Relaxed structures: Re4S4Te3Se

Biaxial strain was applied to Re4S4Te3Se in the (0001) plane. Positive strain is tensile. Indices refer to the conventional cell of the ordered crystal (R3m). On the cubic axes of the simpler crystal in which Se and Te aren't told apart, (0001) is of the type {111}. The atoms and the rest of the lattice relaxed, so that the only stress is the imposed one.

Re4S4Te3Se (R3m), relaxed in LDA (VASP):
{"group": "R3m", "cell": {"a": 6.935, "c": 17.361}, "sites": [["Re", "3a", 0, 0, 0.902], ["Re", "9b", 0.1999, 0.3997, 0.698], ["S", "3a", 0, 0, 0.1279], ["S", "9b", 0.1776, 0.3553, 0.9551], ["Se", "3a", 0, 0, 0.6343], ["Te", "9b", 0.0001, 0.5, 0.1256]]}

Re4S4Te3Se (R3m), relaxed in rMS-RPBEl (VASP):
{"group": "R3m", "cell": {"a": 7.037, "c": 17.651}, "sites": [["Re", "3a", 0, 0, 0.9026], ["Re", "9b", 0.2007, 0.4015, 0.6979], ["S", "3a", 0, 0, 0.1258], ["S", "9b", 0.1747, 0.3494, 0.956], ["Se", "3a", 0, 0, 0.6361], ["Te", "9b", 0.1696, 0.3392, 0.4579]]}

Re4S4Te3Se (R3m), relaxed in HSE06 (VASP):
{"group": "R3m", "cell": {"a": 6.987, "c": 17.469}, "sites": [["Re", "3a", 0, 0, 0.9024], ["Re", "9b", 0.2005, 0.401, 0.6979], ["S", "3a", 0, 0, 0.1258], ["S", "9b", 0.1746, 0.3493, 0.9559], ["Se", "3a", 0, 0, 0.6353], ["Te", "9b", 0.1687, 0.3373, 0.4583]]}

Re4S4Te3Se (R3m), relaxed in rev-vdW-DF2 (CP2K):
{"group": "R3m", "cell": {"a": 7.061, "c": 17.629}, "sites": [["Re", "3a", 0, 0, 0.0973], ["Re", "9b", 0.0684, 0.5342, 0.6356], ["S", "3a", 0, 0, 0.8731], ["S", "9b", 0.0185, 0.5092, 0.3779], ["Se", "3a", 0, 0, 0.3664], ["Te", "9b", 0.1673, 0.3345, 0.2076]]}

Re4S4Te3Se (R3m), -0.5% biaxial strain in the (0001) plane, relaxed in r2SCAN (our DFT code):
{"group": "R3m", "cell": {"a": 7.007, "c": 17.675}, "sites": [["Re", "3a", 0, 0, 0.9028], ["Re", "9b", 0.2006, 0.4011, 0.6978], ["S", "3a", 0, 0, 0.1254], ["S", "9b", 0.1751, 0.3502, 0.9559], ["Se", "3a", 0, 0, 0.6348], ["Te", "9b", 0.1681, 0.3363, 0.4586]]}

Re4S4Te3Se (R3m), -0.5% biaxial strain in the (0001) plane, relaxed in PBEsol (our DFT code):
{"group": "R3m", "cell": {"a": 6.932, "c": 17.506}, "sites": [["Re", "3a", 0, 0, 0.0976], ["Re", "9b", 0.0667, 0.5333, 0.6355], ["S", "3a", 0, 0, 0.8732], ["S", "9b", 0.0212, 0.5106, 0.3779], ["Se", "3a", 0, 0, 0.3656], ["Te", "9b", 0.0006, 0.5003, 0.8744]]}

Re4S4Te3Se (R3m), -0.5% biaxial strain in the (0001) plane, relaxed in LDA (VASP):
{"group": "R3m", "cell": {"a": 6.901, "c": 17.423}, "sites": [["Re", "3a", 0, 0, 0.0978], ["Re", "9b", 0.066, 0.533, 0.6355], ["S", "3a", 0, 0, 0.8724], ["S", "9b", 0.0233, 0.5117, 0.3783], ["Se", "3a", 0, 0, 0.3659], ["Te", "9b", 0.1669, 0.3338, 0.2076]]}

Re4S4Te3Se (R3m), -0.5% biaxial strain in the (0001) plane, relaxed in rMS-RPBEl (VASP):
{"group": "R3m", "cell": {"a": 7.002, "c": 17.699}, "sites": [["Re", "3a", 0, 0, 0.9027], ["Re", "9b", 0.2005, 0.4009, 0.6979], ["S", "3a", 0, 0, 0.1257], ["S", "9b", 0.1754, 0.3508, 0.9559], ["Se", "3a", 0, 0, 0.636], ["Te", "9b", 0.1692, 0.3384, 0.4581]]}

Re4S4Te3Se (R3m), -0.5% biaxial strain in the (0001) plane, relaxed in HSE06 (VASP):
{"group": "R3m", "cell": {"a": 6.952, "c": 17.518}, "sites": [["Re", "3a", 0, 0, 0.0975], ["Re", "9b", 0.0672, 0.5336, 0.6355], ["S", "3a", 0, 0, 0.8743], ["S", "9b", 0.0174, 0.5087, 0.3775], ["Se", "3a", 0, 0, 0.3648], ["Te", "9b", 0.0034, 0.5017, 0.8749]]}

Re4S4Te3Se (R3m), -0.5% biaxial strain in the (0001) plane, relaxed in rev-vdW-DF2 (CP2K):
{"group": "R3m", "cell": {"a": 7.026, "c": 17.684}, "sites": [["Re", "3a", 0, 0, 0.9028], ["Re", "9b", 0.2006, 0.4011, 0.6977], ["S", "3a", 0, 0, 0.1267], ["S", "9b", 0.1766, 0.3532, 0.9555], ["Se", "3a", 0, 0, 0.6335], ["Te", "9b", 0.0017, 0.5008, 0.1259]]}

Re4S4Te3Se (R3m), +0.5% biaxial strain in the (0001) plane, relaxed in r2SCAN (our DFT code):
{"group": "R3m", "cell": {"a": 7.077, "c": 17.572}, "sites": [["Re", "3a", 0, 0, 0.9026], ["Re", "9b", 0.2011, 0.4021, 0.698], ["S", "3a", 0, 0, 0.1257], ["S", "9b", 0.1736, 0.3473, 0.956], ["Se", "3a", 0, 0, 0.6349], ["Te", "9b", 0.1687, 0.3374, 0.4583]]}

Re4S4Te3Se (R3m), +0.5% biaxial strain in the (0001) plane, relaxed in PBEsol (our DFT code):
{"group": "R3m", "cell": {"a": 7.001, "c": 17.397}, "sites": [["Re", "3a", 0, 0, 0.0978], ["Re", "9b", 0.0677, 0.5339, 0.6354], ["S", "3a", 0, 0, 0.8728], ["S", "9b", 0.0183, 0.5091, 0.3779], ["Se", "3a", 0, 0, 0.3653], ["Te", "9b", 0.0016, 0.5008, 0.8748]]}

Re4S4Te3Se (R3m), +0.5% biaxial strain in the (0001) plane, relaxed in LDA (VASP):
{"group": "R3m", "cell": {"a": 6.97, "c": 17.306}, "sites": [["Re", "3a", 0, 0, 0.9019], ["Re", "9b", 0.2001, 0.4002, 0.698], ["S", "3a", 0, 0, 0.128], ["S", "9b", 0.1769, 0.3538, 0.9551], ["Se", "3a", 0, 0, 0.6345], ["Te", "9b", 0.1669, 0.3338, 0.4587]]}

Re4S4Te3Se (R3m), +0.5% biaxial strain in the (0001) plane, relaxed in rMS-RPBEl (VASP):
{"group": "R3m", "cell": {"a": 7.073, "c": 17.6}, "sites": [["Re", "3a", 0, 0, 0.9025], ["Re", "9b", 0.201, 0.402, 0.698], ["S", "3a", 0, 0, 0.1259], ["S", "9b", 0.1739, 0.3479, 0.956], ["Se", "3a", 0, 0, 0.6362], ["Te", "9b", 0.17, 0.34, 0.4578]]}

Re4S4Te3Se (R3m), +0.5% biaxial strain in the (0001) plane, relaxed in HSE06 (VASP):
{"group": "R3m", "cell": {"a": 7.022, "c": 17.423}, "sites": [["Re", "3a", 0, 0, 0.9023], ["Re", "9b", 0.2007, 0.4015, 0.698], ["S", "3a", 0, 0, 0.126], ["S", "9b", 0.1739, 0.3478, 0.9559], ["Se", "3a", 0, 0, 0.6355], ["Te", "9b", 0.169, 0.3379, 0.4582]]}

Re4S4Te3Se (R3m), +0.5% biaxial strain in the (0001) plane, relaxed in rev-vdW-DF2 (CP2K):
{"group": "R3m", "cell": {"a": 7.096, "c": 17.576}, "sites": [["Re", "3a", 0, 0, 0.0975], ["Re", "9b", 0.0689, 0.5344, 0.6355], ["S", "3a", 0, 0, 0.873], ["S", "9b", 0.017, 0.5085, 0.3778], ["Se", "3a", 0, 0, 0.3664], ["Te", "9b", 0.167, 0.334, 0.2078]]}

Re4S4Te3Se (R3m), +1% biaxial strain in the (0001) plane, relaxed in r2SCAN (our DFT code):
{"group": "R3m", "cell": {"a": 7.113, "c": 17.522}, "sites": [["Re", "3a", 0, 0, 0.0975], ["Re", "9b", 0.0693, 0.5347, 0.6353], ["S", "3a", 0, 0, 0.8741], ["S", "9b", 0.0125, 0.5062, 0.3773], ["Se", "3a", 0, 0, 0.365], ["Te", "9b", 0.0047, 0.5023, 0.8752]]}

Re4S4Te3Se (R3m), +1% biaxial strain in the (0001) plane, relaxed in PBEsol (our DFT code):
{"group": "R3m", "cell": {"a": 7.036, "c": 17.344}, "sites": [["Re", "3a", 0, 0, 0.9021], ["Re", "9b", 0.2008, 0.4016, 0.698], ["S", "3a", 0, 0, 0.1273], ["S", "9b", 0.175, 0.3501, 0.9554], ["Se", "3a", 0, 0, 0.6349], ["Te", "9b", 0.1678, 0.3356, 0.4584]]}

Re4S4Te3Se (R3m), +1% biaxial strain in the (0001) plane, relaxed in LDA (VASP):
{"group": "R3m", "cell": {"a": 7.005, "c": 17.252}, "sites": [["Re", "3a", 0, 0, 0.9018], ["Re", "9b", 0.2004, 0.4007, 0.6981], ["S", "3a", 0, 0, 0.1282], ["S", "9b", 0.1761, 0.3523, 0.9551], ["Se", "3a", 0, 0, 0.6346], ["Te", "9b", 0.1672, 0.3344, 0.4586]]}

Re4S4Te3Se (R3m), +1% biaxial strain in the (0001) plane, relaxed in rMS-RPBEl (VASP):
{"group": "R3m", "cell": {"a": 7.108, "c": 17.552}, "sites": [["Re", "3a", 0, 0, 0.9024], ["Re", "9b", 0.2012, 0.4024, 0.6981], ["S", "3a", 0, 0, 0.1261], ["S", "9b", 0.1732, 0.3464, 0.956], ["Se", "3a", 0, 0, 0.6363], ["Te", "9b", 0.1704, 0.3408, 0.4576]]}

Re4S4Te3Se (R3m), +1% biaxial strain in the (0001) plane, relaxed in HSE06 (VASP):
{"group": "R3m", "cell": {"a": 7.057, "c": 17.376}, "sites": [["Re", "3a", 0, 0, 0.9023], ["Re", "9b", 0.201, 0.402, 0.6981], ["S", "3a", 0, 0, 0.1261], ["S", "9b", 0.1731, 0.3463, 0.9559], ["Se", "3a", 0, 0, 0.6356], ["Te", "9b", 0.1693, 0.3386, 0.458]]}

Re4S4Te3Se (R3m), +1% biaxial strain in the (0001) plane, relaxed in rev-vdW-DF2 (CP2K):
{"group": "R3m", "cell": {"a": 7.132, "c": 17.523}, "sites": [["Re", "3a", 0, 0, 0.9024], ["Re", "9b", 0.2014, 0.4028, 0.6979], ["S", "3a", 0, 0, 0.1272], ["S", "9b", 0.1744, 0.3489, 0.9555], ["Se", "3a", 0, 0, 0.6337], ["Te", "9b", 0.0001, 0.5001, 0.1254]]}

Re4S4Te3Se (R3m), +1% biaxial strain in the (0001) plane, other dimensions held, relaxed in r2SCAN (our DFT code):
{"group": "R3m", "cell": {"a": 7.113, "c": 17.623}, "sites": [["Re", "3a", 0, 0, 0.0973], ["Re", "9b", 0.0693, 0.5347, 0.6354], ["S", "3a", 0, 0, 0.8747], ["S", "9b", 0.0122, 0.5061, 0.3771], ["Se", "3a", 0, 0, 0.3648], ["Te", "9b", 0.0052, 0.5026, 0.8752]]}

Re4S4Te3Se (R3m), +1% biaxial strain in the (0001) plane, other dimensions held, relaxed in PBEsol (our DFT code):
{"group": "R3m", "cell": {"a": 7.036, "c": 17.451}, "sites": [["Re", "3a", 0, 0, 0.9023], ["Re", "9b", 0.2008, 0.4016, 0.6979], ["S", "3a", 0, 0, 0.1267], ["S", "9b", 0.1749, 0.3497, 0.9556], ["Se", "3a", 0, 0, 0.6351], ["Te", "9b", 0.1681, 0.3362, 0.4584]]}

Re4S4Te3Se (R3m), +1% biaxial strain in the (0001) plane, other dimensions held, relaxed in LDA (VASP):
{"group": "R3m", "cell": {"a": 7.005, "c": 17.362}, "sites": [["Re", "3a", 0, 0, 0.902], ["Re", "9b", 0.2004, 0.4007, 0.698], ["S", "3a", 0, 0, 0.1275], ["S", "9b", 0.1759, 0.3519, 0.9553], ["Se", "3a", 0, 0, 0.6349], ["Te", "9b", 0.1675, 0.3351, 0.4585]]}

Re4S4Te3Se (R3m), +1% biaxial strain in the (0001) plane, other dimensions held, relaxed in rMS-RPBEl (VASP):
{"group": "R3m", "cell": {"a": 7.108, "c": 17.65}, "sites": [["Re", "3a", 0, 0, 0.9026], ["Re", "9b", 0.2012, 0.4023, 0.698], ["S", "3a", 0, 0, 0.1255], ["S", "9b", 0.173, 0.3461, 0.9562], ["Se", "3a", 0, 0, 0.6366], ["Te", "9b", 0.1707, 0.3413, 0.4576]]}

Re4S4Te3Se (R3m), +1% biaxial strain in the (0001) plane, other dimensions held, relaxed in HSE06 (VASP):
{"group": "R3m", "cell": {"a": 7.057, "c": 17.473}, "sites": [["Re", "3a", 0, 0, 0.9024], ["Re", "9b", 0.2009, 0.4019, 0.698], ["S", "3a", 0, 0, 0.1255], ["S", "9b", 0.173, 0.3459, 0.9561], ["Se", "3a", 0, 0, 0.6359], ["Te", "9b", 0.1696, 0.3391, 0.458]]}

Re4S4Te3Se (R3m), +1% biaxial strain in the (0001) plane, other dimensions held, relaxed in rev-vdW-DF2 (CP2K):
{"group": "R3m", "cell": {"a": 7.132, "c": 17.629}, "sites": [["Re", "3a", 0, 0, 0.9026], ["Re", "9b", 0.2014, 0.4027, 0.6979], ["S", "3a", 0, 0, 0.1266], ["S", "9b", 0.1743, 0.3485, 0.9557], ["Se", "3a", 0, 0, 0.634], ["Te", "9b", 0.1669, 0.3337, 0.4587]]}
